Computed properties of MgHgBi (F-43m)

MgHgBi was built from MgCuBi (F-43m) by replacing Cu by Hg.

VASP relaxed the cell in PBEsol, with PBE PAW potentials (Mg, Hg, Bi_d), a 520 eV cutoff, Gaussian smearing of 0.1 eV. A copy was also relaxed with PBEsol+SOC (our DFT code), the machine-learned potential SevenNet-0 and r2SCAN+D3(BJ) (our DFT code).

Computing times, on virtual CPUs of a shared Intel Xeon (Granite Rapids) server
Method | k-points | One run
PBEsol (VASP) | 8×8×8 | not given
PBEsol+SOC (our DFT code) | 8×8×8 | 21 s on 1 CPU
r2SCAN+D3(BJ) (our DFT code) | 8×8×8 | 8 s on 1 CPU
SevenNet-0 | n/a | under 1 s on 1 CPU
One run is the wall time to compute the 3-atom cell from scratch, at fixed geometry with those k-points, plus any analysis of its bands, orbitals and charges, which differs between methods.

A machine-learned potential finds that this structure, once disturbed, distorts and gains at least 5 meV per atom. The density of states is a broadened average over interpolated bands, and can be 20% or more from the value at the Fermi level itself. PBEsol: This metal's shear constants change too much with the k-mesh or smearing to give. The Fermi velocity is from interpolated bands, which at times puts it 10 to 20% too low.

The crystal is cubic (F-43m). Its primitive cell in extended XYZ format, in Å:
3
Lattice="-3.4668 -2.4514 -2.4514 0 -4.9029 0 -3.4668 -2.4514 2.4514" pbc="T T T"
Mg 0 0 0
Hg -5.2 -7.354 0
Bi -3.467 -4.903 0

Property | PBEsol | PBEsol+SOC | SevenNet-0 | r2SCAN+D3(BJ)
Formation energy (eV/atom) | −0.039 | −0.061 | −0.061 | 0.030
Volume per atom (Å³) | 27.78 | 27.86 | 28.85 | 27.79
Bulk modulus (GPa) | n/a | n/a | 45 | n/a
Density of states at E_F (states/eV per atom) | 0.60 | 0.70 | n/a | 0.55
Highest phonon at Γ (cm⁻¹) | 133 | 132 | 113 | 129
Mean Fermi velocity (10⁵ m/s) | 7.8 | 6.0 | n/a | 8.2

It has no band gap in PBEsol.

At 0 K, SevenNet-0 finds no imaginary vibration in a supercell of 24 atoms.